Relaxed structures: GaP

One point defect at a time was put into GaP: Ga-on-P antisite; Ga vacancy; P-on-Ga antisite. The perfect cell has 32 atoms. Its lattice was held, and the atoms relaxed.

A neutral P-on-Ga antisite in GaP (F-43m), 32-atom cell, relaxed in r2SCAN:
{"group": "I-43m", "cell": {"a": 10.903}, "sites": [["Ga", "6b", 0, 0, 0.5], ["Ga", "24g", 0.0008, 0.2507, 0.2507], ["P", "2a", 0, 0, 0], ["P", "8c", 0.1282, 0.1282, 0.8718], ["P", "24g", 0.1248, 0.3751, 0.6249]]}
